Relaxed structures: ZrTi3C2Se2

The amount of V in ZrTi3C2Se2 was varied, by putting it in place of one Ti atom (site 3 of 3) in cells of 32 and 16 atoms. In each cell the atoms and the lattice relaxed.

ZrTi3C2Se2 (P3m1), relaxed in optPBE-vdW (VASP):
{"group": "P3m1", "cell": {"a": 3.34, "c": 11.968}, "sites": [["C", "1c", "2/3", "1/3", 0.1067], ["C", "1c", "2/3", "1/3", 0.5904], ["Se", "1a", 0, 0, 0.3478], ["Se", "1b", "1/3", "2/3", 0.8322], ["Ti", "1a", 0, 0, 0.6802], ["Ti", "1b", "1/3", "2/3", 0.1952], ["Ti", "1b", "1/3", "2/3", 0.5004], ["Zr", "1a", 0, 0, 0.0003]]}

ZrTi3C2Se2 (P3m1), relaxed in HSE06 (our DFT code):
{"group": "P3m1", "cell": {"a": 3.299, "c": 11.812}, "sites": [["C", "1c", "2/3", "1/3", 0.1075], ["C", "1c", "2/3", "1/3", 0.5901], ["Se", "1a", 0, 0, 0.3478], ["Se", "1b", "1/3", "2/3", 0.8315], ["Ti", "1a", 0, 0, 0.6804], ["Ti", "1b", "1/3", "2/3", 0.1957], ["Ti", "1b", "1/3", "2/3", 0.5003], ["Zr", "1a", 0, 0, 0]]}

V substituting for Ti (site 3 of 3) in ZrTi3C2Se2 (P3m1), 8.33% V, relaxed in r2SCAN (our DFT code):
{"group": "P3m1", "cell": {"a": 6.642, "c": 11.829}, "sites": [["C", "1c", "2/3", "1/3", 0.107], ["C", "1c", "2/3", "1/3", 0.5901], ["C", "3d", 0.1658, 0.3317, 0.1084], ["C", "3d", 0.1671, 0.3342, 0.5901], ["Se", "1a", 0, 0, 0.8325], ["Se", "1b", "1/3", "2/3", 0.3469], ["Se", "3d", 0.0001, 0.5, 0.8329], ["Se", "3d", 0.3294, 0.1647, 0.3461], ["Ti", "1a", 0, 0, 0.5003], ["Ti", "1b", "1/3", "2/3", 0.6801], ["Ti", "3d", 0.3329, 0.1664, 0.6804], ["Ti", "3d", 0.5001, 0.0002, 0.1969], ["Ti", "3d", 0.5003, 0.0005, 0.4992], ["V", "1a", 0, 0, 0.1879], ["Zr", "1b", "1/3", "2/3", 0.0021], ["Zr", "3d", 0.3315, 0.1657, 0.0015]]}

V substituting for Ti (site 3 of 3) in ZrTi3C2Se2 (P3m1), 8.33% V, relaxed in PBEsol (our DFT code):
{"group": "P3m1", "cell": {"a": 6.556, "c": 11.764}, "sites": [["C", "1c", "2/3", "1/3", 0.1075], ["C", "1c", "2/3", "1/3", 0.5902], ["C", "3d", 0.1652, 0.3304, 0.1092], ["C", "3d", 0.1671, 0.3342, 0.59], ["Se", "1a", 0, 0, 0.8318], ["Se", "1b", "1/3", "2/3", 0.3469], ["Se", "3d", 0.0005, 0.5002, 0.8322], ["Se", "3d", 0.3294, 0.1647, 0.3464], ["Ti", "1a", 0, 0, 0.4999], ["Ti", "1b", "1/3", "2/3", 0.6805], ["Ti", "3d", 0.3331, 0.1665, 0.6808], ["Ti", "3d", 0.5001, 0.0003, 0.4985], ["Ti", "3d", 0.5005, 0.001, 0.1975], ["V", "1a", 0, 0, 0.1897], ["Zr", "1b", "1/3", "2/3", 0.0018], ["Zr", "3d", 0.3321, 0.1661, 0.0004]]}

V substituting for Ti (site 3 of 3) in ZrTi3C2Se2 (P3m1), 8.33% V, relaxed in optPBE-vdW (VASP):
{"group": "P3m1", "cell": {"a": 6.676, "c": 11.925}, "sites": [["C", "1c", "2/3", "1/3", 0.1067], ["C", "1c", "2/3", "1/3", 0.5903], ["C", "3d", 0.1657, 0.3314, 0.1083], ["C", "3d", 0.1671, 0.3342, 0.5901], ["Se", "1a", 0, 0, 0.8325], ["Se", "1b", "1/3", "2/3", 0.3468], ["Se", "3d", 0.0003, 0.5001, 0.8329], ["Se", "3d", 0.3296, 0.1648, 0.3461], ["Ti", "1a", 0, 0, 0.5008], ["Ti", "1b", "1/3", "2/3", 0.6798], ["Ti", "3d", 0.3329, 0.1665, 0.6802], ["Ti", "3d", 0.5002, 0.0005, 0.4996], ["Ti", "3d", 0.5003, 0.0007, 0.1965], ["V", "1a", 0, 0, 0.188], ["Zr", "1b", "1/3", "2/3", 0.0025], ["Zr", "3d", 0.3318, 0.1659, 0.0016]]}

V substituting for Ti (site 3 of 3) in ZrTi3C2Se2 (P3m1), 8.33% V, relaxed in r2SCAN+D3(BJ) (our DFT code):
{"group": "P3m1", "cell": {"a": 6.605, "c": 11.769}, "sites": [["C", "1c", "2/3", "1/3", 0.1072], ["C", "1c", "2/3", "1/3", 0.59], ["C", "3d", 0.1658, 0.3316, 0.1087], ["C", "3d", 0.1671, 0.3343, 0.59], ["Se", "1a", 0, 0, 0.8323], ["Se", "1b", "1/3", "2/3", 0.347], ["Se", "3d", 0.0001, 0.5, 0.8326], ["Se", "3d", 0.3293, 0.1647, 0.3461], ["Ti", "1a", 0, 0, 0.5], ["Ti", "1b", "1/3", "2/3", 0.6802], ["Ti", "3d", 0.3328, 0.1664, 0.6806], ["Ti", "3d", 0.5001, 0.0002, 0.1973], ["Ti", "3d", 0.5003, 0.0006, 0.4988], ["V", "1a", 0, 0, 0.1886], ["Zr", "1b", "1/3", "2/3", 0.0019], ["Zr", "3d", 0.3315, 0.1658, 0.0012]]}

V substituting for Ti (site 3 of 3) in ZrTi3C2Se2 (P3m1), 16.7% V, relaxed in r2SCAN (our DFT code):
16
Lattice="1.6584 -2.8725 0 -3.3168 0 0 0 0 -23.5474" pbc="T T T"
Se -1.658 -0.957 -21.636
Ti 0 0 -19.837
C 0 -1.915 -18.767
Ti -1.658 -0.957 -17.694
Se 0 0 -15.885
Ti -1.658 -0.957 -14.079
C 0 -1.915 -13.024
Zr 0 0 -11.753
Se -1.658 -0.957 -9.758
Ti 0 0 -7.959
C 0 -1.915 -6.893
Ti -1.658 -0.957 -5.807
Se 0 0 -4.018
V -1.658 -0.957 -2.265
C 0 -1.915 -1.331
Zr 0 0 -0.091

V substituting for Ti (site 3 of 3) in ZrTi3C2Se2 (P3m1), 16.7% V, relaxed in PBEsol (our DFT code):
16
Lattice="1.6376 -2.8364 0 -3.2752 0 0 0 0 -23.4111" pbc="T T T"
Se -1.638 -0.945 -21.504
Ti 0 0 -19.727
C 0 -1.891 -18.656
Ti -1.638 -0.945 -17.584
Se 0 0 -15.795
Ti -1.638 -0.945 -14.005
C 0 -1.891 -12.954
Zr 0 0 -11.677
Se -1.638 -0.945 -9.695
Ti 0 0 -7.917
C 0 -1.891 -6.851
Ti -1.638 -0.945 -5.77
Se 0 0 -3.994
V -1.638 -0.945 -2.265
C 0 -1.891 -1.335
Zr 0 0 -0.078

V substituting for Ti (site 3 of 3) in ZrTi3C2Se2 (P3m1), 16.7% V, relaxed in optPBE-vdW (VASP):
16
Lattice="1.6669 -2.8872 0 -3.3339 0 0 0 0 -23.7471" pbc="T T T"
Se -1.667 -0.962 -21.819
Ti 0 0 -20.001
C 0 -1.925 -18.925
Ti -1.667 -0.962 -17.846
Se 0 0 -16.019
Ti -1.667 -0.962 -14.194
C 0 -1.925 -13.133
Zr 0 0 -11.856
Se -1.667 -0.962 -9.843
Ti 0 0 -8.025
C 0 -1.925 -6.954
Ti -1.667 -0.962 -5.865
Se 0 0 -4.054
V -1.667 -0.962 -2.282
C 0 -1.925 -1.341
Zr 0 0 -0.089

V substituting for Ti (site 3 of 3) in ZrTi3C2Se2 (P3m1), 16.7% V, relaxed in r2SCAN+D3(BJ) (our DFT code):
16
Lattice="1.6486 -2.8555 0 -3.2972 0 0 0 0 -23.4372" pbc="T T T"
Se -1.649 -0.952 -21.532
Ti 0 0 -19.747
C 0 -1.904 -18.678
Ti -1.649 -0.952 -17.606
Se 0 0 -15.812
Ti -1.649 -0.952 -14.018
C 0 -1.904 -12.967
Zr 0 0 -11.693
Se -1.649 -0.952 -9.709
Ti 0 0 -7.924
C 0 -1.904 -6.86
Ti -1.649 -0.952 -5.775
Se 0 0 -4
V -1.649 -0.952 -2.263
C 0 -1.904 -1.329
Zr 0 0 -0.085
